Cubic HfRuSn from first principles

HfRuSn was derived from HfIrSn (F-43m) by replacing Ir by Ru.

Our DFT code relaxed the cell in r2SCAN, with our DFT code's soft PAW datasets, plane waves to 500 eV, Gaussian smearing of 0.1 eV. A copy was also relaxed with the hybrid HSE06 (our DFT code).

Computing times, on virtual CPUs of a shared AMD EPYC server
Method | k-points | One run
r2SCAN (our DFT code) | 10×10×10 | 26 s on 1 CPU
SCAN (VASP) | 10×10×10 | not given
HISS+SOC (our DFT code) | 8×8×8 | 1.7 min on 12 CPUs
HSE06 (our DFT code) | 8×8×8 | 27 s on 4 CPUs
One run is the wall time to compute the 3-atom cell from scratch, at fixed geometry with those k-points, plus any analysis of its bands, orbitals and charges, which differs between methods.

The plasma energy is the unscreened one, from the bands' slopes on the Fermi surface, which was sampled on a fine grid of its own, and not on the k-mesh. It is not the plasmon's energy, which is shifted by transitions between bands. Among metals that have been measured, Drude fits to optical data mostly come within 10% of such values for simple and noble metals. They are up to about 40% lower for transition metals and their compounds, and lower still for strongly correlated ones. Spin-orbit coupling can matter with Hf: in tests on metals with 5d elements, it lowered the plasma energy by 5% typically and 17% at most. The product ρλ of resistivity and mean free path follows from the Fermi surface alone, which was sampled on a fine grid of its own, and not on the k-mesh. It assumes one mean free path λ for all electrons, and gives neither ρ nor λ by itself. The smaller it is, the less resistivity a thin film's or wire's surfaces add. As a guide to real films it is rough: among metals that have been measured, fits to resistivity against thickness match it for some, and are larger for most, at times tenfold. Spin-orbit coupling can matter with Hf: in tests on W and Pt, it raised ρλ by 10 to 25%. HSE06 tends to make a metal's bands too wide and its moments too large, so a GGA is often nearer to measurement.

The crystal is cubic (F-43m). Its primitive cell in POSCAR format:
HfRuSn
1.0
0 3.1572 3.1572
3.1572 0 3.1572
3.1572 3.1572 0
Sn Hf Ru
1 1 1
Direct
0.5 0.5 0.5
0 0 0
0.75 0.75 0.75

Method | Formation energy (eV/atom) | Volume per atom (Å³) | Drude plasma energy (mean over directions), in eV | Resistivity times mean free path, ρλ (mean over directions), in 10⁻¹⁶ Ω m²
r2SCAN | −0.356 | 20.98 | 4.54 | 8.9
HSE06 | −0.392 | 20.87 | n/a | n/a

It has no band gap in r2SCAN, and the states at the Fermi level are mainly Hf d and Ru d. It has none in HISS+SOC or HSE06 either.

At 0 K, PBEsol in our DFT code finds an imaginary vibration in a supercell of 192 atoms, which may only come from too few k-points, though PBEsol in the program VASP finds no imaginary vibration at the zone centre.